Hexagonal K3Eu2AuAs2 from first principles

The starting structure is that of K5AuAs2 (P63/mmc), with the K on one of its sites replaced by Eu.

Method
VASP relaxed the atoms and the lattice in PBE+U, with PBE PAW potentials (K_sv, As, Eu, Au), a 520 eV cutoff, Gaussian smearing of 0.1 eV, U = 6 eV on Eu f and 6×6×1 k-points along the computed cell's own vectors. The spins are collinear and spin–orbit coupling is left out, so no moment has an orbital part. An atom's moment is the part within a sphere round it, so the atoms' moments needn't add up to the cell's. In a test, a search of spin orders like the one below ended with antiparallel spins for three in four known antiferromagnets, and with parallel ones for seven in eight ferromagnets.

Computing times, on virtual CPUs of a shared server
Method | k-points | Work | Runs | Total CPU time
PBE+U (VASP) | 6×6×1 | 1 cell of 16 atoms, relaxed | 7 | 6.7 h
A total includes any relaxation, mostly from another method's geometry, and further runs for band edges, spin states, other properties or references, whose cells and meshes can differ.

A machine-learned potential finds that the relaxed structure, once disturbed, distorts and gains about 18 meV per atom or more. The PBE+U formation energy is against the pure elements, each relaxed by the same method, and has no fitted corrections. In a test on known compounds, such values lay typically 0.05 eV per atom from measured enthalpies, and over 0.18 in one case of ten. It doesn't show whether the crystal is stable against other compounds.

Structure
The crystal is hexagonal (P63/mmc). Its 16-atom cell in POSCAR format:
K3Eu2AuAs2
1.0
5.454 0 0
-2.727 4.7233 0
0 0 21.2059
K As Eu Au
6 4 4 2
Direct
0.3333 0.6667 0.5417
0.6667 0.3333 0.0417
0.6667 0.3333 0.4583
0.3333 0.6667 0.9583
0.3333 0.6667 0.75
0.6667 0.3333 0.25
0.3333 0.6667 0.1287
0.6667 0.3333 0.6287
0.3333 0.6667 0.3713
0.6667 0.3333 0.8713
0 0 0.1485
0 0 0.6485
0 0 0.8515
0 0 0.3515
0.6667 0.3333 0.75
0.3333 0.6667 0.25

Spin moments in μB, in the same order of atoms:
PBE+U: 0.02 0.02 0.02 0.02 0.03 0.03 0.00 0.00 0.00 0.00 6.83 6.83 6.83 6.83 0.04 0.04

Results
Property | Method and value
Net spin moment of the 16-atom cell | PBE+U gives 31.34 μB
Formation energy | PBE+U gives −0.518 eV/atom
Volume | PBE+U gives 34.14 Å³ per atom

In PBE+U the state given has parallel spins, and no gap or one of under 0.1 eV. Its spins started with sizes of 7 μB on Eu. The crystal was first relaxed from a start with parallel spins, and two other patterns of signs were then tried at that geometry. The first state is the one given. The nearest other had antiparallel spins that cancel, and lay 22 meV per atom of Eu above it. An order that wasn't tried may lie lower. The relaxation kept the symmetry of the atoms and their starting spins. Any distortions of under 0.02 Å were then averaged out.